Relaxed structures: MgSe

In MgSe, one Mg atom in 16 was replaced by Cr or Nb. All runs used one cell of 32 atoms, in which the atoms and the lattice relaxed.

MgSe (Fm-3m), relaxed in optPBE-vdW (VASP):
{"group": "Fm-3m", "cell": {"a": 5.515}, "sites": [["Mg", "4a", 0, 0, 0], ["Se", "4b", 0, 0, 0.5]]}

Cr substituting for Mg in MgSe (Fm-3m), 1 in 16, spin-polarized, relaxed in r2SCAN (VASP):
{"group": "Im-3m", "cell": {"a": 10.918}, "sites": [["Cr", "2a", 0, 0, 0], ["Mg", "6b", 0, 0, 0.5], ["Mg", "24h", 0, 0.2496, 0.2496], ["Se", "8c", 0.25, 0.25, 0.25], ["Se", "12d", 0, 0.25, 0.5], ["Se", "12e", 0, 0, 0.2479]]}

Cr substituting for Mg in MgSe (Fm-3m), 1 in 16, spin-polarized, relaxed in PBEsol (VASP):
{"group": "Im-3m", "cell": {"a": 10.873}, "sites": [["Cr", "2a", 0, 0, 0], ["Mg", "6b", 0, 0, 0.5], ["Mg", "24h", 0, 0.2494, 0.2494], ["Se", "8c", 0.25, 0.25, 0.25], ["Se", "12d", 0, 0.25, 0.5], ["Se", "12e", 0, 0, 0.2454]]}

Cr substituting for Mg in MgSe (Fm-3m), 1 in 16, spin-polarized, relaxed in optPBE-vdW (VASP):
{"group": "Im-3m", "cell": {"a": 11.015}, "sites": [["Cr", "2a", 0, 0, 0], ["Mg", "6b", 0, 0, 0.5], ["Mg", "24h", 0, 0.2495, 0.2495], ["Se", "8c", 0.25, 0.25, 0.25], ["Se", "12d", 0, 0.25, 0.5], ["Se", "12e", 0, 0, 0.2472]]}

Nb substituting for Mg in MgSe (Fm-3m), 1 in 16, spin-polarized, relaxed in r2SCAN (VASP):
{"group": "Im-3m", "cell": {"a": 10.935}, "sites": [["Mg", "6b", 0, 0, 0.5], ["Mg", "24h", 0, 0.25, 0.25], ["Nb", "2a", 0, 0, 0], ["Se", "8c", 0.25, 0.25, 0.25], ["Se", "12d", 0, 0.25, 0.5], ["Se", "12e", 0, 0, 0.2511]]}

Nb substituting for Mg in MgSe (Fm-3m), 1 in 16, spin-polarized, relaxed in PBEsol (VASP):
{"group": "Im-3m", "cell": {"a": 10.889}, "sites": [["Mg", "6b", 0, 0, 0.5], ["Mg", "24h", 0, 0.2497, 0.2497], ["Nb", "2a", 0, 0, 0], ["Se", "8c", 0.25, 0.25, 0.25], ["Se", "12d", 0, 0.25, 0.5], ["Se", "12e", 0, 0, 0.2487]]}

Nb substituting for Mg in MgSe (Fm-3m), 1 in 16, spin-polarized, relaxed in optPBE-vdW (VASP):
{"group": "Im-3m", "cell": {"a": 11.033}, "sites": [["Mg", "6b", 0, 0, 0.5], ["Mg", "24h", 0, 0.2499, 0.2499], ["Nb", "2a", 0, 0, 0], ["Se", "8c", 0.25, 0.25, 0.25], ["Se", "12d", 0, 0.25, 0.5], ["Se", "12e", 0, 0, 0.2503]]}
